Tetragonal MgAl2Se4 from first principles

The starting structure is a calculated one from the Alexandria database (agm002160132).

The geometry is from r2SCAN (our DFT code, 500 eV cutoff) under symmetry constraints. Single-point runs followed with G0W0@r2SCAN (VASP). Values from PBEsol (our DFT code) follow a separate relaxation.

Computing times, on virtual CPUs of a shared AMD EPYC server
Method | k-points | One run
r2SCAN (our DFT code) | 6×6×6 | 58 s on 1 CPU
PBEsol (our DFT code) | 6×6×6 | 41 s on 1 CPU
r2SCAN+D3(BJ) (our DFT code) | 6×6×6 | 74 s on 1 CPU
HSE06 (our DFT code) | 3×3×3 | 44 s on 1 CPU
Hartree-Fock (our DFT code) | 3×3×3 | 92 s on 1 CPU
G0W0@r2SCAN (VASP) | 3×3×3 | not given
evGW0@r2SCAN (VASP) | 3×3×3 | not given
One run is the wall time to compute the 7-atom cell from scratch, at fixed geometry with those k-points, plus any analysis of its bands, orbitals and charges, which differs between methods. Semilocal runs correct the energies, forces and stresses of HSE06 (our DFT code) and Hartree-Fock (our DFT code) for a coarse k-mesh, and a single run's time leaves them out.

The G0W0@r2SCAN gap is rough, as its basis and k-mesh aren't fully converged.

The crystal is tetragonal (I-4). Its primitive cell in extended XYZ format, in Å:
7
Lattice="-2.8853 2.8853 5.3746 2.8853 -2.8853 5.3746 2.8853 2.8853 -5.3746" pbc="T T T"
Mg 0 0 0
Al 0 0 5.375
Al 2.885 0 2.687
Se 4.247 1.521 1.431
Se 1.521 1.524 -1.431
Se -1.362 1.364 6.806
Se 1.364 1.362 3.943

Mg has 4 Se at 2.59 Å; Al has 4 Se at 2.40 Å.

Band gap (eV): r2SCAN gives 3.39, G0W0@r2SCAN gives 4.44, PBEsol gives 2.63
Formation energy (eV/atom): r2SCAN gives −1.170, PBEsol gives −0.951
Volume per atom (Å³): r2SCAN gives 25.57, PBEsol gives 24.97
Mean static permittivity: r2SCAN gives 7.4, PBEsol gives 8.3
Bulk modulus (GPa): PBEsol gives 36
Harmonic-mean electron mass (m_e): r2SCAN gives 0.326, PBEsol gives 0.235

In r2SCAN the valence edge is mainly Se p. The self-consistent evGW0@r2SCAN in the program VASP gives a band gap of 4.45 eV. Hartree-Fock typically makes a semiconductor's gap 5.9 eV too wide. Hartree-Fock in our DFT code disagrees on the band gap, giving 9.74 eV.

At 0 K, r2SCAN finds no imaginary vibration at the zone centre.